Relaxed structures: Y2TiNbGe2

One point defect at a time was put into Y2TiNbGe2: Y vacancy; Nb-on-Y antisite. The perfect cell has 24 atoms. Its lattice was held, and the atoms relaxed.

Y2TiNbGe2 (P-4m2), relaxed in r2SCAN (VASP):
{"group": "P-4m2", "cell": {"a": 4.042, "c": 7.742}, "sites": [["Ge", "2g", 0, 0.5, 0.7539], ["Nb", "1b", 0.5, 0.5, 0], ["Ti", "1a", 0, 0, 0], ["Y", "2g", 0, 0.5, 0.3442]]}

Y2TiNbGe2 (P-4m2), relaxed in PBEsol (GPAW):
{"group": "P-4m2", "cell": {"a": 3.995, "c": 7.675}, "sites": [["Ge", "2g", 0, 0.5, 0.7539], ["Nb", "1b", 0.5, 0.5, 0], ["Ti", "1a", 0, 0, 0], ["Y", "2g", 0, 0.5, 0.3463]]}

A neutral Y vacancy in Y2TiNbGe2 (P-4m2), 24-atom cell, relaxed in r2SCAN (VASP):
23
Lattice="0 8.084 0 -8.084 0 0 4.042 4.042 7.7417" pbc="T T T"
Ti -4.042 0.022 0.014
Ti 0 0.038 0.019
Nb -6.095 2.021 0.024
Nb -1.989 2.021 0.024
Ti -4.042 4.02 0.014
Ti 0 4.004 0.019
Nb -6.103 6.063 0.002
Nb -1.981 6.063 0.002
Ge -6.059 4.042 1.89
Ge -2.025 4.042 1.89
Ge -6.059 8.084 1.89
Ge -2.025 8.084 1.89
Y -4.042 2.021 2.633
Y 0 6.063 2.616
Y -4.042 6.063 2.659
Y -1.981 4.015 5.062
Y 1.981 4.015 5.062
Y -1.981 8.111 5.062
Y 1.981 8.111 5.062
Ge -4.042 6.063 5.828
Ge 0 6.063 5.84
Ge -4.042 10.105 5.797
Ge 0 10.105 5.952

A neutral Y vacancy in Y2TiNbGe2 (P-4m2), 24-atom cell, relaxed in PBEsol (GPAW):
23
Lattice="0 7.9892 0 -7.9892 0 0 3.9946 3.9946 7.675" pbc="T T T"
Ti -3.995 0.026 0.015
Ti 0 0.036 0.009
Nb -6.021 1.997 0.014
Nb -1.968 1.997 0.014
Ti -3.995 3.969 0.015
Ti 0 3.959 0.009
Nb -6.036 5.992 0.008
Nb -1.954 5.992 0.008
Ge -5.997 3.984 1.882
Ge -1.992 3.984 1.882
Ge -5.997 8 1.882
Ge -1.992 8 1.882
Y -3.995 1.997 2.631
Y 0 5.992 2.614
Y -3.995 5.992 2.657
Y -1.959 3.97 5.002
Y 1.959 3.97 5.002
Y -1.959 8.014 5.002
Y 1.959 8.014 5.002
Ge -3.995 5.992 5.768
Ge 0 5.992 5.791
Ge -3.995 9.987 5.754
Ge 0 9.987 5.902

A neutral Nb-on-Y antisite in Y2TiNbGe2 (P-4m2), 24-atom cell, relaxed in r2SCAN (VASP):
24
Lattice="0 8.084 0 -8.084 0 0 4.042 4.042 7.7417" pbc="T T T"
Ti -4.042 0.04 0.035
Ti 0 0.016 0.009
Nb -6.12 2.021 0.031
Nb -1.964 2.021 0.031
Ti -4.042 4.002 0.035
Ti 0 4.026 0.009
Nb -6.077 6.063 0.026
Nb -2.007 6.063 0.026
Ge -6.107 4.005 1.947
Ge -1.977 4.005 1.947
Ge -6.107 8.12 1.947
Ge -1.977 8.12 1.947
Nb 0 2.021 2.42
Y -4.042 2.021 2.683
Y -4.042 6.063 2.67
Y 0 6.063 2.674
Y -1.973 3.996 5.024
Y 1.973 3.996 5.024
Y -1.973 8.13 5.024
Y 1.973 8.13 5.024
Ge -4.042 6.063 5.793
Ge 0 6.063 5.87
Ge -4.042 10.105 5.863
Ge 0 10.105 5.874

A neutral Nb-on-Y antisite in Y2TiNbGe2 (P-4m2), 24-atom cell, relaxed in PBEsol (GPAW):
24
Lattice="0 7.9892 0 -7.9892 0 0 3.9946 3.9946 7.675" pbc="T T T"
Ti -3.995 0.041 0.026
Ti 0 0.025 0.013
Nb -6.029 1.997 0.017
Nb -1.96 1.997 0.017
Ti -3.995 3.954 0.026
Ti 0 3.97 0.013
Nb -5.999 5.992 0.031
Nb -1.99 5.992 0.031
Ge -6.046 3.942 1.931
Ge -1.943 3.942 1.931
Ge -6.046 8.041 1.931
Ge -1.943 8.041 1.931
Nb 0 1.997 2.478
Y -3.995 5.992 2.645
Y -3.995 1.997 2.681
Y 0 5.992 2.664
Y -1.956 3.953 4.967
Y 1.956 3.953 4.967
Y -1.956 8.03 4.967
Y 1.956 8.03 4.967
Ge -3.995 5.992 5.744
Ge 0 5.992 5.802
Ge -3.995 9.987 5.823
Ge 0 9.987 5.793
